Relaxed structures: HgSbS2

In HgSbS2, every S atom was replaced by O or Se. Each began in the structure of HgSbS2, and the atoms and the lattice relaxed within its symmetry.

HgSbS2 (R-3m), unstable to distortion according to a learned potential, relaxed in PBE (Quantum ESPRESSO):
{"group": "R-3m", "cell": {"a": 4.02, "c": 20.487}, "sites": [["Hg", "3b", 0, 0, 0.5], ["S", "6c", 0, 0, 0.2578], ["Sb", "3a", 0, 0, 0]]}

HgSbSe2 (R-3m), unstable to distortion according to a learned potential, relaxed in PBE (Quantum ESPRESSO):
{"group": "R-3m", "cell": {"a": 4.186, "c": 20.974}, "sites": [["Hg", "3b", 0, 0, 0.5], ["Sb", "3a", 0, 0, 0], ["Se", "6c", 0, 0, 0.255]]}

HgSbSe2 (R-3m), held on the lattice of HgSbS2, relaxed in PBE (Quantum ESPRESSO):
{"group": "R-3m", "cell": {"a": 4.02, "c": 20.485}, "sites": [["Hg", "3b", 0, 0, 0.5], ["Sb", "3a", 0, 0, 0], ["Se", "6c", 0, 0, 0.2522]]}
